Relaxed structures: Bi3TeSe2

One point defect at a time was put into Bi3TeSe2: Se vacancy (site 3 of 4); Bi vacancy (site 6 of 6); Se-on-Bi antisite (site 6 of 6). The perfect cell has 36 atoms. Its lattice was held, and the atoms relaxed.

Bi3TeSe2 (P3m1), relaxed in LDA (CP2K):
{"group": "P3m1", "cell": {"a": 4.259, "c": 22.778}, "sites": [["Bi", "1a", 0, 0, 0.1281], ["Bi", "1a", 0, 0, 0.8787], ["Bi", "1b", "1/3", "2/3", 0.4544], ["Bi", "1b", "1/3", "2/3", 0.7196], ["Bi", "1c", "2/3", "1/3", 0.2875], ["Bi", "1c", "2/3", "1/3", 0.5292], ["Se", "1a", 0, 0, 0.3548], ["Se", "1b", "1/3", "2/3", 0.2099], ["Se", "1b", "1/3", "2/3", 0.9452], ["Se", "1c", "2/3", "1/3", 0.8001], ["Te", "1a", 0, 0, 0.6416], ["Te", "1c", "2/3", "1/3", 0.0509]]}

A neutral Se vacancy (site 3 of 4) in Bi3TeSe2 (P3m1), 36-atom cell, relaxed in rev-vdW-DF2 (VASP):
{"group": "P31m", "cell": {"a": 7.478, "c": 23.379}, "sites": [["Bi", "1a", 0, 0, 0.2806], ["Bi", "1a", 0, 0, 0.5491], ["Bi", "2b", "1/3", "2/3", 0.2801], ["Bi", "2b", "1/3", "2/3", 0.547], ["Bi", "3c", 0, 0.3057, 0.7152], ["Bi", "3c", 0, 0.331, 0.473], ["Bi", "3c", 0, 0.662, 0.8669], ["Bi", "3c", 0, 0.6664, 0.1213], ["Se", "1a", 0, 0, 0.0563], ["Se", "2b", "1/3", "2/3", 0.0566], ["Se", "2b", "1/3", "2/3", 0.7898], ["Se", "3c", 0, 0.3334, 0.2], ["Se", "3c", 0, 0.6629, 0.6494], ["Te", "3c", 0, 0.3371, 0.943], ["Te", "3c", 0, 0.6662, 0.357]]}

A neutral Se vacancy (site 3 of 4) in Bi3TeSe2 (P3m1), 36-atom cell, relaxed in LDA (CP2K):
{"group": "P31m", "cell": {"a": 7.376, "c": 22.778}, "sites": [["Bi", "1a", 0, 0, 0.2806], ["Bi", "1a", 0, 0, 0.5496], ["Bi", "2b", "1/3", "2/3", 0.28], ["Bi", "2b", "1/3", "2/3", 0.5478], ["Bi", "3c", 0, 0.31, 0.7149], ["Bi", "3c", 0, 0.3315, 0.4736], ["Bi", "3c", 0, 0.6632, 0.8681], ["Bi", "3c", 0, 0.6663, 0.1203], ["Se", "1a", 0, 0, 0.0541], ["Se", "2b", "1/3", "2/3", 0.0539], ["Se", "2b", "1/3", "2/3", 0.7899], ["Se", "3c", 0, 0.3334, 0.1992], ["Se", "3c", 0, 0.6633, 0.648], ["Te", "3c", 0, 0.337, 0.9454], ["Te", "3c", 0, 0.6663, 0.3581]]}

A neutral Bi vacancy (site 6 of 6) in Bi3TeSe2 (P3m1), 36-atom cell, spin-polarized, relaxed in rev-vdW-DF2 (VASP):
{"group": "P31m", "cell": {"a": 7.478, "c": 23.379}, "sites": [["Bi", "1a", 0, 0, 0.8786], ["Bi", "2b", "1/3", "2/3", 0.1151], ["Bi", "2b", "1/3", "2/3", 0.877], ["Bi", "3c", 0, 0.3323, 0.5422], ["Bi", "3c", 0, 0.3368, 0.2746], ["Bi", "3c", 0, 0.6659, 0.7158], ["Bi", "3c", 0, 0.67, 0.4639], ["Se", "1a", 0, 0, 0.6478], ["Se", "2b", "1/3", "2/3", 0.6481], ["Se", "3c", 0, 0.3359, 0.7917], ["Se", "3c", 0, 0.3476, 0.0549], ["Se", "3c", 0, 0.661, 0.2036], ["Te", "1a", 0, 0, 0.3581], ["Te", "2b", "1/3", "2/3", 0.3563], ["Te", "3c", 0, 0.6658, 0.9533]]}

A neutral Bi vacancy (site 6 of 6) in Bi3TeSe2 (P3m1), 36-atom cell, spin-polarized, relaxed in LDA (CP2K) (doubtful):
{"group": "P31m", "cell": {"a": 7.376, "c": 22.778}, "sites": [["Bi", "1a", 0, 0, 0.8785], ["Bi", "2b", "1/3", "2/3", 0.1149], ["Bi", "2b", "1/3", "2/3", 0.8771], ["Bi", "3c", 0, 0.3315, 0.5441], ["Bi", "3c", 0, 0.337, 0.2749], ["Bi", "3c", 0, 0.6655, 0.7155], ["Bi", "3c", 0, 0.6708, 0.466], ["Se", "1a", 0, 0, 0.6453], ["Se", "2b", "1/3", "2/3", 0.6464], ["Se", "3c", 0, 0.337, 0.7911], ["Se", "3c", 0, 0.3506, 0.0524], ["Se", "3c", 0, 0.6569, 0.2026], ["Te", "1a", 0, 0, 0.3598], ["Te", "2b", "1/3", "2/3", 0.3569], ["Te", "3c", 0, 0.6668, 0.9546]]}

A neutral Se-on-Bi antisite (site 6 of 6) in Bi3TeSe2 (P3m1), 36-atom cell, relaxed in rev-vdW-DF2 (VASP):
{"group": "P31m", "cell": {"a": 7.478, "c": 23.379}, "sites": [["Bi", "1a", 0, 0, 0.875], ["Bi", "2b", "1/3", "2/3", 0.1282], ["Bi", "2b", "1/3", "2/3", 0.8736], ["Bi", "3c", 0, 0.3334, 0.5454], ["Bi", "3c", 0, 0.3354, 0.2784], ["Bi", "3c", 0, 0.6665, 0.7149], ["Bi", "3c", 0, 0.6679, 0.4685], ["Se", "1a", 0, 0, 0.0777], ["Se", "1a", 0, 0, 0.6487], ["Se", "2b", "1/3", "2/3", 0.6486], ["Se", "3c", 0, 0.3333, 0.7917], ["Se", "3c", 0, 0.3445, 0.0584], ["Se", "3c", 0, 0.662, 0.2025], ["Te", "1a", 0, 0, 0.3571], ["Te", "2b", "1/3", "2/3", 0.3562], ["Te", "3c", 0, 0.665, 0.9496]]}

A neutral Se-on-Bi antisite (site 6 of 6) in Bi3TeSe2 (P3m1), 36-atom cell, relaxed in LDA (CP2K):
{"group": "P31m", "cell": {"a": 7.376, "c": 22.778}, "sites": [["Bi", "1a", 0, 0, 0.8764], ["Bi", "2b", "1/3", "2/3", 0.1252], ["Bi", "2b", "1/3", "2/3", 0.8744], ["Bi", "3c", 0, 0.3335, 0.5447], ["Bi", "3c", 0, 0.3357, 0.2771], ["Bi", "3c", 0, 0.6664, 0.7143], ["Bi", "3c", 0, 0.6674, 0.4698], ["Se", "1a", 0, 0, 0.0966], ["Se", "1a", 0, 0, 0.6469], ["Se", "2b", "1/3", "2/3", 0.647], ["Se", "3c", 0, 0.3272, 0.0564], ["Se", "3c", 0, 0.3318, 0.7929], ["Se", "3c", 0, 0.6634, 0.1984], ["Te", "1a", 0, 0, 0.3566], ["Te", "2b", "1/3", "2/3", 0.3557], ["Te", "3c", 0, 0.6621, 0.9527]]}
